Relaxed structures: Ca4CTeI2

Films of Ca4CTeI2 with (010) faces were cut to different thicknesses. Each has the bulk's composition, and bare surfaces. Indices refer to the conventional cell of the ordered crystal (C2/m). The in-plane lattice was held at the bulk's, and all atoms relaxed.

The (010) surface of Ca4CTeI2 (C2/m), 4.2 Å film, relaxed in PBE (VASP):
16
Lattice="7.7612 0.0053 0 -2.7034 14.9125 0 0 0 15.0819" pbc="T T F"
Te 2.529 7.459 5.991
I 5.269 3.5 6.327
I -0.211 11.418 6.327
Ca -0.092 5.813 6.401
Ca 5.15 9.105 6.401
Ca 1.835 1.285 7.164
Ca 3.223 13.633 7.164
C -1.352 7.456 7.372
C 0 0 7.71
Ca 4.575 6.177 7.918
Ca 0.483 8.741 7.918
Ca 6.501 1.648 8.681
Ca -1.444 13.269 8.681
I 1.14 3.962 8.755
I 3.917 10.956 8.755
Te 3.881 0.003 9.091

The (010) surface of Ca4CTeI2 (C2/m), 6.2 Å film, relaxed in PBE (VASP):
24
Lattice="7.7612 0.0053 0 -2.7034 14.9125 0 0 0 17.1639" pbc="T T F"
Ca 1.526 0.787 6.26
I 5.391 3.965 6.254
Te 2.529 7.459 6.315
I -0.334 10.953 6.254
Ca 3.531 14.131 6.26
Ca -0.149 6.057 6.868
Ca 5.206 8.861 6.868
C 0 0 7.918
Te 3.881 0.003 8.582
Ca 6.331 2.002 8.582
I 1.369 3.751 8.582
Ca 4.198 5.935 8.582
C -1.352 7.456 8.582
Ca 0.86 8.983 8.582
I 3.689 11.167 8.582
Ca -1.273 12.916 8.582
C 0 0 9.246
Ca -0.149 6.057 10.296
Ca 5.206 8.861 10.296
Te 2.529 7.459 10.849
Ca 1.526 0.787 10.903
I 5.391 3.965 10.91
I -0.334 10.953 10.91
Ca 3.531 14.131 10.903

The (010) surface of Ca4CTeI2 (C2/m), 8.3 Å film, relaxed in PBE (VASP):
32
Lattice="7.7612 0.0053 0 -2.7034 14.9125 0 0 0 19.2458" pbc="T T F"
Te 2.529 7.459 6.166
I 5.468 3.728 6.35
I -0.41 11.19 6.35
Ca 1.725 1.124 6.493
Ca 3.333 13.794 6.493
Ca -0.176 5.999 6.786
Ca 5.234 8.918 6.786
C 0 0 7.289
C -1.352 7.456 8.279
Ca 4.303 6.026 8.361
Ca 0.755 8.892 8.361
Te 3.881 0.003 8.502
I 1.428 3.742 8.475
I 3.629 11.176 8.475
Ca 6.735 1.422 8.801
Ca -1.677 13.495 8.801
Ca -0.325 6.039 10.445
Ca 5.383 8.879 10.445
Te 2.529 7.459 10.744
I 4.981 3.72 10.77
I 0.077 11.198 10.77
Ca 2.107 1.435 10.885
Ca 2.951 13.482 10.885
C 0 0 10.967
C -1.352 7.456 11.957
Ca 6.585 1.462 12.46
Ca -1.527 13.456 12.46
Ca 4.685 6.338 12.753
Ca 0.373 8.58 12.753
I 0.941 3.734 12.896
I 4.116 11.184 12.896
Te 3.881 0.003 13.08

The (010) surface of Ca4CTeI2 (C2/m), 10.4 Å film, relaxed in PBE (VASP):
40
Lattice="7.7612 0.0053 0 -2.7034 14.9125 0 0 0 21.3277" pbc="T T F"
Te 2.529 7.459 6.245
Ca 1.71 1.139 6.313
I 5.553 3.866 6.27
I -0.495 11.051 6.27
Ca 3.348 13.779 6.313
Ca -0.123 6.017 7.012
Ca 5.181 8.901 7.012
C 0 0 7.09
Te 3.881 0.003 8.31
Ca 4.283 5.939 8.416
Ca 0.775 8.979 8.416
I 1.516 3.734 8.497
I 3.542 11.184 8.497
C -1.352 7.456 8.6
Ca 6.784 1.402 8.694
Ca -1.726 13.515 8.694
C 0 0 10.664
Ca 2.084 1.268 10.664
I 5.246 3.742 10.664
Ca -0.362 6.185 10.664
Te 2.529 7.459 10.664
Ca 5.42 8.733 10.664
I -0.188 11.176 10.664
Ca 2.974 13.65 10.664
Ca 6.784 1.402 12.633
Ca -1.726 13.515 12.633
C -1.352 7.456 12.728
I 1.516 3.734 12.83
I 3.542 11.184 12.83
Ca 4.283 5.939 12.912
Ca 0.775 8.979 12.912
Te 3.881 0.003 13.018
C 0 0 14.238
Ca -0.123 6.017 14.315
Ca 5.181 8.901 14.315
Ca 1.71 1.139 15.015
Ca 3.348 13.779 15.015
I 5.553 3.866 15.058
Te 2.529 7.459 15.083
I -0.495 11.051 15.058
